Relaxed structures: BaLaAuTe3

One point defect at a time was put into BaLaAuTe3: Au-on-Te antisite (next to 1 Au); Te vacancy (next to 3 Au, 2 Ba and 1 La); Ba-on-La antisite. The perfect cell has 24 atoms. Its lattice was held, and the atoms relaxed.

A neutral Au-on-Te antisite (next to 1 Au) in BaLaAuTe3 (P21/m), 24-atom cell, relaxed in PBEsol:
24
Lattice="0 -9.0293 0 9.3105 0 0.0024 -2.3847 4.5147 9.7008" pbc="T T T"
Te 8.353 -7.994 1.038
Te 8.353 -3.293 1.038
La 6.065 -5.643 1.432
La 6.017 -1.129 1.473
Te 3.755 -7.876 1.661
Te 3.755 -3.411 1.661
Ba 1.243 -5.643 2.356
Ba 1.328 -1.129 2.703
Au 7.455 -3.298 3.658
Au 7.455 1.04 3.658
Te 5.975 -1.129 4.549
Te 6.138 -5.643 4.551
Te 0.636 -3.557 5.047
Te 0.636 1.3 5.047
Au 0.029 -1.129 6.032
Au -0.866 -5.643 6.406
Ba 5.733 -3.398 7.121
Ba 5.733 1.14 7.121
Te 3.102 -1.129 7.98
Te 3.207 3.386 7.959
La 0.841 -3.513 8.22
La 0.841 1.256 8.22
Te -1.299 -1.129 8.416
Au -1.375 3.386 9.094

A neutral Te vacancy (next to 3 Au, 2 Ba and 1 La) in BaLaAuTe3 (P21/m), 24-atom cell, relaxed in PBEsol:
23
Lattice="0 -9.0293 0 9.3105 0 0.0024 -2.3847 4.5147 9.7008" pbc="T T T"
Te 8.145 -7.913 1.211
Te 8.145 -3.373 1.211
La 5.953 -1.129 1.572
Te 3.692 -7.875 1.697
Te 3.692 -3.412 1.697
La 5.985 -5.643 1.837
Ba 1.099 -5.643 2.434
Ba 1.177 -1.129 2.467
Au 7.376 -3.519 3.903
Au 7.376 1.262 3.903
Te 6.14 -1.129 4.67
Te 0.869 -3.444 5.049
Te 0.869 1.186 5.049
Au -1.076 -5.643 5.348
Au -0.392 -1.129 5.876
Ba 5.839 -3.398 7.195
Ba 5.839 1.14 7.195
Te 3.3 3.386 8.015
La 1.055 -3.349 8.152
La 1.055 1.091 8.152
Te 3.368 -1.129 8.28
Te -1.158 3.386 8.314
Te -1.225 -1.129 8.5

A neutral Ba-on-La antisite in BaLaAuTe3 (P21/m), 24-atom cell, relaxed in PBEsol:
24
Lattice="0 -9.0293 0 9.3105 0 0.0024 -2.3847 4.5147 9.7008" pbc="T T T"
Te 8.241 -8.01 1.312
Te 8.241 -3.277 1.312
Ba 5.949 -5.643 1.455
Te 3.615 -7.98 1.635
Te 3.615 -3.307 1.635
La 5.932 -1.129 1.569
Ba 1.178 -5.643 2.336
Ba 1.208 -1.129 2.454
Au 7.518 -3.36 4.059
Au 7.518 1.103 4.059
Te 6.04 -5.643 4.741
Te 6.015 -1.129 4.715
Te 0.956 -3.416 5.037
Te 0.956 1.159 5.037
Au -0.583 -5.643 5.672
Au -0.521 -1.129 5.661
Ba 5.717 -3.397 7.362
Ba 5.717 1.139 7.362
Te 3.162 -1.129 7.797
Te 3.214 3.386 8.063
La 0.96 -3.392 8.169
La 0.96 1.134 8.169
Te -1.253 -1.129 8.404
Te -1.248 3.386 8.425
